CrNbS4 (P-6m2)

The starting structure is that of MoSe2 (P6_3/mmc), with Mo replaced by equal parts of Cr and Nb and Se replaced by S in one ordered arrangement.

The DFT code relaxed the cell in rVV10, with the DFT code's soft PAW datasets, plane waves to 420 eV, Gaussian smearing of 0.1 eV. A copy was also relaxed with r2SCAN+rVV10.

Computing times, on virtual CPUs of a shared Intel Xeon (Granite Rapids) server
Method | k-points | One run
rVV10 | 13×13×3 | 49 s on 1 CPU
r2SCAN+rVV10 | 13×13×3 | 42 s on 1 CPU
One run is the wall time to compute the 6-atom cell from scratch, at fixed geometry with those k-points, plus any analysis of its bands, orbitals and charges, which differs between methods.

The density of states is a broadened average over interpolated bands, and can be 20% or more from the value at the Fermi level itself. The properties listed below are for a state without spin. A further run found that under rVV10 a magnetic state lies lower, so the missing moment comes from the set-up and isn't that functional's prediction. The formation energy's elemental references include the S8 molecule. The geometry comes from the rVV10 functional, which tends to make lattice constants too large, by up to about 3%.

The crystal is hexagonal (P-6m2). Its primitive cell in extended XYZ format, in Å:
6
Lattice="-1.6206 2.807 0 -1.6206 -2.807 0 0 0 12.1353" pbc="T T T"
S -1.621 -0.936 7.505
S -1.621 0.936 1.62
S -1.621 -0.936 4.631
S -1.621 0.936 10.515
Cr -1.621 0.936 6.068
Nb -1.621 -0.936 0

At 0 K, rVV10 finds no imaginary vibration at the zone centre.

Property | Method and value
Formation energy (eV/atom) | rVV10 gives −0.910, r2SCAN+rVV10 gives −0.956
Volume per atom (Å³) | rVV10 gives 18.40, r2SCAN+rVV10 gives 17.92
Bulk modulus (GPa) | rVV10 gives 53
Density of states at E_F (states/eV per atom) | rVV10 gives 0.50, r2SCAN+rVV10 gives 0.44
Shear modulus (GPa) | rVV10 gives 26
Highest phonon at Γ (cm⁻¹) | rVV10 gives 438

It has no band gap in rVV10, and the states at the Fermi level are mainly Nb d and S p.